Relaxed structures: CoRh6Pt

In CoRh6Pt, every Pt atom was replaced by Ni, Pd, Ag or Au. Each began in the structure of CoRh6Pt, and the atoms and the lattice relaxed within its symmetry.

CoRh6Pt (P4/mmm), spin-polarized, relaxed in PBEsol:
{"group": "P4/mmm", "cell": {"a": 5.334, "c": 3.761}, "sites": [["Co", "1a", 0, 0, 0], ["Pt", "1c", 0.5, 0.5, 0], ["Rh", "2f", 0, 0.5, 0], ["Rh", "4k", 0.2449, 0.2449, 0.5]]}

CoRh6Pt (P4/mmm), spin-polarized, relaxed in r2SCAN:
{"group": "P4/mmm", "cell": {"a": 5.367, "c": 3.792}, "sites": [["Co", "1a", 0, 0, 0], ["Pt", "1c", 0.5, 0.5, 0], ["Rh", "2f", 0, 0.5, 0], ["Rh", "4k", 0.2454, 0.2454, 0.5]]}

CoRh6Ni (I4/mmm), spin-polarized, relaxed in r2SCAN (doubtful):
{"group": "I4/mmm", "cell": {"a": 7.487, "c": 7.495}, "sites": [["Co", "2a", 0, 0, 0], ["Co", "2b", 0, 0, 0.5], ["Ni", "4c", 0, 0.5, 0], ["Rh", "8h", 0.2495, 0.2495, 0.5], ["Rh", "16n", 0, 0.2499, 0.2489]]}

CoRh6Pd (started in P4/mmm), spin-polarized, relaxed in r2SCAN (doubtful):
{"group": "I4/mmm", "cell": {"a": 7.585, "c": 7.568}, "sites": [["Co", "2a", 0, 0, 0], ["Co", "2b", 0, 0, 0.5], ["Pd", "4c", 0, 0.5, 0], ["Rh", "8h", 0.2499, 0.2499, 0.5], ["Rh", "16n", 0, 0.2446, 0.2496]]}

CoRh6Ag (started in P4/mmm), spin-polarized, not the ground state, relaxed in r2SCAN (doubtful):
{"group": "I4/mmm", "cell": {"a": 7.667, "c": 7.547}, "sites": [["Ag", "4c", 0, 0.5, 0], ["Co", "2a", 0, 0, 0], ["Co", "2b", 0, 0, 0.5], ["Rh", "8h", 0.2499, 0.2499, 0.5], ["Rh", "16n", 0, 0.2401, 0.2497]]}

CoRh6Au (P4/mmm), spin-polarized, not the ground state, relaxed in r2SCAN:
{"group": "P4/mmm", "cell": {"a": 5.42, "c": 3.792}, "sites": [["Au", "1c", 0.5, 0.5, 0], ["Co", "1a", 0, 0, 0], ["Rh", "2f", 0, 0.5, 0], ["Rh", "4k", 0.2405, 0.2405, 0.5]]}

CoRh6Ni (I4/mmm), held on the lattice of CoRh6Pt, spin-polarized, relaxed in PBEsol:
{"group": "I4/mmm", "cell": {"a": 7.544, "c": 7.522}, "sites": [["Co", "2a", 0, 0, 0], ["Co", "2b", 0, 0, 0.5], ["Ni", "4c", 0, 0.5, 0], ["Rh", "8h", 0.2499, 0.2499, 0.5], ["Rh", "16n", 0, 0.2493, 0.2497]]}
